Relaxed structures: Hf2VSnSe8

In Hf2VSnSe8, every Hf atom was replaced by Ti or Zr. Each began in the structure of Hf2VSnSe8, and the atoms and the lattice relaxed within its symmetry.

Ti2VSnSe8 (P-3m1), held on the lattice of Hf2VSnSe8, spin-polarized, relaxed in PBE+D3(BJ) (VASP):
{"group": "P-3m1", "cell": {"a": 3.68, "c": 23.818}, "sites": [["Se", "2d", "1/3", "2/3", 0.0695], ["Se", "2d", "1/3", "2/3", 0.3217], ["Se", "2d", "1/3", "2/3", 0.5595], ["Se", "2d", "1/3", "2/3", 0.8027], ["Sn", "1a", 0, 0, 0], ["Ti", "2c", 0, 0, 0.2593], ["V", "1b", 0, 0, 0.5]]}
